Crystal record: Ba2SrW2O9 (R-3m)

Ba2SrW2O9 was modelled from Ba3W2O9 (R-3m) by replacing 33.3% of the Ba by Sr in an ordered pattern.

Method
We optimised the atoms and lattice with plane-wave r2SCAN in our DFT code, keeping the symmetry. We then ran the hybrid HSE06 (VASP) on the result. For comparison we relaxed it with PBEsol (our DFT code).

Computing times, on virtual CPUs of a shared AMD EPYC server
Method | k-points | One run
r2SCAN (our DFT code) | 6×6×6 | 84 s on 1 CPU
PBEsol (our DFT code) | 6×6×6 | 46 s on 1 CPU
r2SCAN+D3(BJ) (our DFT code) | 6×6×6 | 95 s on 2 CPUs
M06-SX (VASP) | 3×3×3 | not given
HSE06 (VASP) | 3×3×3 | not given
One run is the wall time to compute the 14-atom cell from scratch, at fixed geometry with those k-points, plus any analysis of its bands, orbitals and charges, which differs between methods.

Spin-orbit coupling is left out of the properties listed below, though the crystal holds W.

Structure
data_Ba2SrW2O9
_symmetry_space_group_name_H-M 'R-3m'
_symmetry_Int_Tables_number 166
_cell_length_a 5.663
_cell_length_b 5.663
_cell_length_c 20.919
_cell_angle_alpha 90
_cell_angle_beta 90
_cell_angle_gamma 120
loop_
_atom_site_label
_atom_site_fract_x
_atom_site_fract_y
_atom_site_fract_z
O1 0 0.5 0
O2 0.1718 0.3435 0.1029
Sr1 0 0 0
Ba1 0 0 0.2115
W1 0 0 0.3937

W has 6 O at 1.82 to 2.07 Å.

Properties
Property | Method and value
Band gap (eV) | r2SCAN gives 3.13, HSE06 gives 4.10, PBEsol gives 2.71
Formation energy (eV/atom) | r2SCAN gives −2.926, PBEsol gives −2.764
Volume per atom (Å³) | r2SCAN gives 13.83, PBEsol gives 13.54
Bulk modulus (GPa) | PBEsol gives 114
Harmonic-mean electron mass (m_e) | r2SCAN gives 0.969, PBEsol gives 0.877
Mean electronic permittivity | r2SCAN gives 4.45, PBEsol gives 4.94

In r2SCAN the gap is nearly direct; the valence edge is mainly O p; the conduction edge is mainly W d.

Stability
At 0 K, r2SCAN finds it unstable, with imaginary vibration at the zone centre (down to 25i cm⁻¹).